Relaxed structures: Pt3Cu

In Pt3Cu, every Pt atom was replaced by Ni, Rh or Pd. Each began in the structure of Pt3Cu, and the atoms and the lattice relaxed within its symmetry.

Ni3Cu (Pmmm), spin-polarized, relaxed in PBE (Quantum ESPRESSO):
{"group": "Pmmm", "cell": {"a": 2.502, "b": 3.53, "c": 5.026}, "sites": [["Cu", "1h", 0.5, 0.5, 0.5], ["Ni", "1f", 0.5, 0.5, 0], ["Ni", "2q", 0, 0, 0.245]]}

Rh3Cu (Pmmm), held on the lattice of Pt3Cu, relaxed in PBE (Quantum ESPRESSO):
{"group": "Pmmm", "cell": {"a": 2.764, "b": 3.907, "c": 5.483}, "sites": [["Cu", "1h", 0.5, 0.5, 0.5], ["Rh", "1f", 0.5, 0.5, 0], ["Rh", "2q", 0, 0, 0.251]]}
